Relaxed structures: Ca

The outermost plane of Ca on both faces of a (110) film of Ca was replaced by Sr, Ba or La. The film has 5 atoms in its cell. They relaxed, at the in-plane lattice that an earlier step gave it.

A (110) film of Ca, about 10 Å thick, relaxed in PBEsol (Quantum ESPRESSO):
5
Lattice="3.8461 0 0 0 5.4391 0 0 0 20.716" pbc="T T F"
Ca 1.923 2.72 6.551
Ca 0 0 8.451
Ca 1.923 2.72 10.358
Ca 0 0 12.265
Ca 1.923 2.72 14.165

A (110) film of Ca, about 10 Å thick, with Sr for the outermost Ca, relaxed in PBEsol (Quantum ESPRESSO):
5
Lattice="3.8461 0 0 0 5.4391 0 0 0 20.6145" pbc="T T F"
Sr 1.923 2.72 6.261
Ca 0 0 8.428
Ca 1.923 2.72 10.307
Ca 0 0 12.187
Sr 1.923 2.72 14.353

A (110) film of Ca, about 10 Å thick, with Ba for the outermost Ca, relaxed in PBEsol (Quantum ESPRESSO):
5
Lattice="3.8461 0 0 0 5.4391 0 0 0 20.6145" pbc="T T F"
Ba 1.923 2.72 6.149
Ca 0 0 8.437
Ca 1.923 2.72 10.307
Ca 0 0 12.177
Ba 1.923 2.72 14.466

A (110) film of Ca, about 10 Å thick, with La for the outermost Ca, relaxed in PBEsol (Quantum ESPRESSO):
5
Lattice="3.8461 0 0 0 5.4391 0 0 0 20.6145" pbc="T T F"
La 1.923 2.72 6.57
Ca 0 0 8.337
Ca 1.923 2.72 10.307
Ca 0 0 12.278
La 1.923 2.72 14.044
